Relaxed structures: ZnWO4

In ZnWO4, one W atom in 4 was replaced by Fe, Cu or Ru. All runs used one cell of 24 atoms, in which the atoms and the lattice relaxed.

ZnWO4 (P2/c), relaxed in r2SCANh:
{"group": "P2/c", "cell": {"a": 4.669, "b": 5.712, "c": 4.9, "beta": 90.57}, "sites": [["O", "4g", 0.2444, 0.1243, 0.5973], ["O", "4g", 0.2838, 0.3943, 0.0631], ["W", "2f", 0.5, 0.3167, 0.75], ["Zn", "2e", 0, 0.1805, 0.25]]}

Fe substituting for W in ZnWO4 (P2/c), 1 in 4, spin-polarized, relaxed in r2SCAN:
24
Lattice="-4.5567 0 -4.8683 4.6991 0 -4.9048 -4.6279 -5.6368 0.0182" pbc="T T T"
Zn 0.125 -1.008 -8.551
W -2.146 -3.817 -8.478
O -5.651 -4.906 -7.805
O -1.226 -2.19 -7.637
O -3.204 -3.392 -6.97
O 1.218 -0.658 -6.864
O -3.334 -0.786 -6.806
Zn -4.589 -4.641 -6.117
Fe -2.225 -1.855 -6.099
O -1.116 -0.786 -5.392
O 3.588 -0.658 -5.371
O -1.246 -3.392 -5.229
O -5.842 -3.397 -5.149
O -3.224 -2.19 -4.561
O 1.36 -2.217 -4.597
O -3.486 -4.977 -4.417
O -8.055 -4.906 -4.357
W -2.304 -3.817 -3.72
Zn 0.053 -1.045 -3.665
O -5.663 -4.977 -2.876
O -1.254 -2.217 -2.733
O -3.307 -3.397 -2.145
Zn -4.56 -4.641 -1.177
W -2.296 -1.773 -1.213

Fe substituting for W in ZnWO4 (P2/c), 1 in 4, spin-polarized, relaxed in PBEsol:
24
Lattice="-4.5572 0 -4.8599 4.6974 0 -4.8944 -4.6273 -5.6291 0.0172" pbc="T T T"
W -2.146 -3.807 -8.465
Zn 0.123 -1.001 -8.535
O -5.649 -4.898 -7.787
O -1.226 -2.188 -7.623
O -3.193 -3.386 -6.949
O -3.342 -0.807 -6.776
O 1.209 -0.655 -6.846
Zn -4.572 -4.618 -6.109
Fe -2.226 -1.855 -6.088
O -1.11 -0.807 -5.4
O 3.593 -0.655 -5.364
O -1.259 -3.386 -5.227
O -5.838 -3.389 -5.149
O -3.226 -2.188 -4.553
O 1.361 -2.214 -4.578
O -3.493 -4.978 -4.402
O -8.058 -4.898 -4.355
W -2.306 -3.807 -3.71
Zn 0.053 -1.035 -3.658
O -5.656 -4.978 -2.88
O -1.256 -2.214 -2.738
O -3.311 -3.389 -2.132
Zn -4.577 -4.618 -1.172
W -2.296 -1.777 -1.211

Cu substituting for W in ZnWO4 (P2/c), 1 in 4, spin-polarized, relaxed in PBEsol (doubtful):
24
Lattice="-4.5103 0 -4.8883 4.6771 0 -4.9492 -4.5937 -5.6402 0.0305" pbc="T T T"
Zn 0.146 -0.973 -8.608
W -2.097 -3.795 -8.538
O -5.562 -4.889 -7.866
O -1.191 -2.188 -7.728
O -3.19 -3.387 -7.012
O 1.214 -0.66 -6.914
Zn -4.6 -4.738 -6.12
Cu -2.193 -1.988 -6.133
O 3.588 -0.66 -5.414
O -1.195 -3.387 -5.254
O -1.082 -0.703 -5.338
O -5.776 -3.398 -5.165
O 1.36 -2.225 -4.651
O -3.195 -2.188 -4.538
O -3.449 -4.969 -4.446
O -8.011 -4.889 -4.34
W -2.288 -3.795 -3.729
Zn 0.063 -1.033 -3.689
O -5.613 -4.969 -2.871
O -1.235 -2.225 -2.728
O -3.287 -3.398 -2.152
O 1.207 -0.703 -2.04
Zn -4.462 -4.738 -1.197
W -2.276 -1.784 -1.214

Cu substituting for W in ZnWO4 (P2/c), 1 in 4, spin-polarized, relaxed in r2SCANh:
24
Lattice="-4.5931 0 -4.9383 4.6453 0 -4.8917 -4.6192 -5.6961 -0.0233" pbc="T T T"
W -2.218 -3.852 -8.577
Zn 0.046 -0.979 -8.601
O -5.733 -4.957 -7.906
O -1.306 -2.222 -7.726
O -3.301 -3.447 -7.071
O 1.121 -0.692 -6.855
Zn -4.63 -4.671 -6.195
Cu -2.277 -2.068 -6.155
O -1.1 -0.727 -5.408
O 3.563 -0.692 -5.409
O -5.876 -3.42 -5.247
O -1.253 -3.447 -5.24
O -3.248 -2.222 -4.585
O 1.325 -2.242 -4.621
O -8.059 -4.957 -4.451
O -3.488 -5.002 -4.453
W -2.336 -3.852 -3.733
Zn 0.02 -1.06 -3.686
O -5.711 -5.002 -2.966
O -1.285 -2.242 -2.751
O -3.324 -3.42 -2.172
O 1.139 -0.727 -1.965
Zn -4.569 -4.671 -1.225
W -2.303 -1.786 -1.24

Cu substituting for W in ZnWO4 (P2/c), 1 in 4, spin-polarized, relaxed in HSE06:
24
Lattice="-4.6157 0 -4.9351 4.6944 0 -4.913 -4.655 -5.7343 -0.0111" pbc="T T T"
W -2.212 -3.873 -8.593
Zn 0.069 -0.987 -8.617
O -5.759 -4.972 -7.907
O -1.307 -2.245 -7.729
O -3.297 -3.468 -7.082
O 1.159 -0.709 -6.87
Zn -4.643 -4.682 -6.191
Cu -2.278 -2.098 -6.161
O -1.088 -0.749 -5.423
O 3.594 -0.709 -5.429
O -1.259 -3.468 -5.239
O -5.918 -3.44 -5.238
O 1.359 -2.258 -4.639
O -3.25 -2.245 -4.592
O -8.108 -4.972 -4.436
O -3.497 -5.02 -4.444
W -2.345 -3.873 -3.728
Zn 0.03 -1.093 -3.693
O -5.754 -5.02 -2.964
O -1.3 -2.258 -2.747
O -3.333 -3.44 -2.17
O 1.147 -0.749 -1.963
Zn -4.608 -4.682 -1.218
W -2.318 -1.802 -1.237

Ru substituting for W in ZnWO4 (P2/c), 1 in 4, spin-polarized, relaxed in r2SCAN:
24
Lattice="-4.5897 0 -4.927 4.7409 0 -4.9717 -4.6653 -5.6618 0.0224" pbc="T T T"
Zn 0.132 -0.97 -8.661
W -2.136 -3.838 -8.647
O -5.696 -4.924 -7.893
O -1.203 -2.197 -7.801
O -3.198 -3.435 -7.087
O 1.245 -0.669 -6.946
Zn -4.573 -4.65 -6.205
Ru -2.238 -1.876 -6.176
O -1.034 -0.777 -5.461
O 3.61 -0.669 -5.45
O -1.278 -3.435 -5.264
O -5.885 -3.44 -5.242
O 1.392 -2.221 -4.667
O -3.274 -2.197 -4.55
O -3.501 -4.98 -4.449
O -8.111 -4.924 -4.413
W -2.341 -3.838 -3.705
Zn 0.057 -1.051 -3.712
O -5.717 -4.98 -2.93
O -1.278 -2.221 -2.757
O -3.332 -3.44 -2.137
O 1.148 -0.777 -1.963
Zn -4.644 -4.65 -1.174
W -2.314 -1.781 -1.226

Ru substituting for W in ZnWO4 (P2/c), 1 in 4, spin-polarized, relaxed in PBEsol:
24
Lattice="-4.5776 0 -4.9186 4.7317 0 -4.9663 -4.6547 -5.6554 0.0238" pbc="T T T"
W -2.134 -3.826 -8.633
Zn 0.135 -0.965 -8.649
O -5.673 -4.922 -7.881
O -1.199 -2.192 -7.787
O -3.193 -3.428 -7.072
O 1.239 -0.671 -6.937
Zn -4.564 -4.658 -6.19
Ru -2.231 -1.882 -6.166
O -1.021 -0.772 -5.458
O 3.608 -0.671 -5.443
O -1.269 -3.428 -5.26
O -5.869 -3.432 -5.238
O 1.39 -2.221 -4.651
O -3.263 -2.192 -4.545
O -3.496 -4.973 -4.442
O -8.098 -4.922 -4.404
W -2.328 -3.826 -3.699
Zn 0.058 -1.037 -3.707
O -5.698 -4.973 -2.924
O -1.274 -2.221 -2.763
O -3.325 -3.432 -2.128
O 1.137 -0.772 -1.956
Zn -4.63 -4.658 -1.176
W -2.308 -1.791 -1.224

Ru substituting for W in ZnWO4 (P2/c), 1 in 4, spin-polarized, relaxed in r2SCANh:
24
Lattice="-4.5867 0 -4.9136 4.7384 0 -4.9587 -4.6625 -5.649 0.0226" pbc="T T T"
W -2.13 -3.831 -8.624
Zn 0.133 -0.973 -8.638
O -5.697 -4.909 -7.872
O -1.204 -2.194 -7.778
O -3.188 -3.426 -7.069
O 1.246 -0.667 -6.924
Zn -4.564 -4.625 -6.193
Ru -2.236 -1.87 -6.159
O -1.041 -0.787 -5.45
O 3.606 -0.667 -5.439
O -5.883 -3.431 -5.227
O -1.285 -3.426 -5.249
O 1.395 -2.217 -4.657
O -3.268 -2.194 -4.539
O -3.497 -4.969 -4.433
O -8.101 -4.909 -4.4
W -2.343 -3.831 -3.694
Zn 0.057 -1.056 -3.702
O -5.714 -4.969 -2.926
O -1.281 -2.217 -2.747
O -3.329 -3.431 -2.132
O 1.155 -0.787 -1.954
Zn -4.647 -4.625 -1.166
W -2.312 -1.773 -1.223

Ru substituting for W in ZnWO4 (P2/c), 1 in 4, spin-polarized, relaxed in HSE06:
24
Lattice="-4.6076 0 -4.9119 4.778 0 -4.9737 -4.6928 -5.6867 0.0309" pbc="T T T"
W -2.124 -3.85 -8.635
Zn 0.149 -0.999 -8.65
O -5.728 -4.924 -7.873
O -1.207 -2.216 -7.781
O -3.18 -3.448 -7.078
O 1.271 -0.682 -6.929
Zn -4.573 -4.627 -6.201
Ru -2.24 -1.895 -6.163
O -1.048 -0.825 -5.464
O 3.635 -0.682 -5.459
O -5.918 -3.448 -5.222
O -1.3 -3.448 -5.248
O 1.424 -2.232 -4.67
O -3.273 -2.216 -4.545
O -3.51 -4.99 -4.424
O -8.137 -4.924 -4.391
W -2.356 -3.85 -3.691
Zn 0.064 -1.079 -3.707
O -5.748 -4.99 -2.928
O -1.297 -2.232 -2.744
O -3.339 -3.448 -2.13
O 1.176 -0.825 -1.95
Zn -4.685 -4.627 -1.151
W -2.325 -1.786 -1.22
